Crystal record: La4Ni8AgHgSb6 (I-42m)

La4Ni8AgHgSb6 was built from La2Ni4AuSb3 (P-4m2) by replacing 50% of the Au by Ag in an ordered pattern, then replacing Au by Hg.

How was it computed?
Structure relaxed by r2SCAN in the program VASP. Relaxed separately: PBEsol (VASP) and the machine-learned potential SevenNet-0.

Computing times, on virtual CPUs of a shared Intel Xeon server
Method | k-points | One run
r2SCAN (VASP) | 5×5×5 | not given
PBEsol (VASP) | 5×5×5 | not given
SevenNet-0 | n/a | under 1 s on 1 CPU
PBEsol+DMFT (w2dynamics) | 6×6×6 | 17 min on 16 CPUs
One run is the wall time to compute the 20-atom cell from scratch, at fixed geometry with those k-points, plus any analysis of its bands, orbitals and charges, which differs between methods. DMFT's k-points and times are for primitive cells, which can have fewer atoms, and one run covers its bands and all the iterations of its loop.

The properties listed below are for a state with no moment on Ni. The density of states is a broadened average over interpolated bands, and can be 20% or more from the value at the Fermi level itself.

What does the calculation predict?
Property | r2SCAN | PBEsol | SevenNet-0
Formation energy (eV/atom) | −0.670 | −0.654 | −0.612
Volume per atom (Å³) | 19.93 | 19.36 | 20.27
Density of states within 0.4 eV of E_F (states/eV per atom) | 0.54 | 0.57 | n/a

It has no band gap in r2SCAN. PBEsol in the program GPAW has no result, as it didn't converge within the allowed steps. Dynamical mean-field theory (PBEsol+DMFT in w2dynamics; U = 8.5 eV and J = 0.93 eV on Ni d; a static U of 2 eV on Sb p; no 4f states) describes the paramagnet at 600 K. Such results depend on U and J, and some true Mott insulators stay metals. The paramagnet is a Fermi liquid. It has a mass enhancement of 1.2 and no large unscreened d moment.

What is known of its stability?
At 0 K, SevenNet-0 finds it unstable, with imaginary vibration at the zone centre (down to 39i cm⁻¹).

Where are the atoms?
The crystal is tetragonal (I-42m). Its primitive cell in extended XYZ format, in Å:
20
Lattice="-4.4575 4.4575 0 -4.4575 -4.4575 0 4.4575 0 10.0289" pbc="T T T"
Ni 0 0 0
Ni -4.458 0 0
Ni -2.229 2.229 10.025
Ni -2.229 2.229 0.004
Ni 0.013 2.229 6.256
Ni -0.013 -2.229 6.256
Ni -6.686 0.013 3.772
Ni -2.229 -0.013 3.772
Sb 0 0 5.014
Sb -4.458 0 5.014
Sb -0.003 2.229 8.747
Sb 0.003 -2.229 8.747
Sb -6.686 -0.003 1.282
Sb -2.229 0.003 1.282
La -4.448 -2.229 2.387
La -4.467 2.229 2.387
La 2.229 0.01 7.642
La -2.229 -0.01 7.642
Ag -2.229 -2.229 5.014
Hg -2.229 2.229 5.014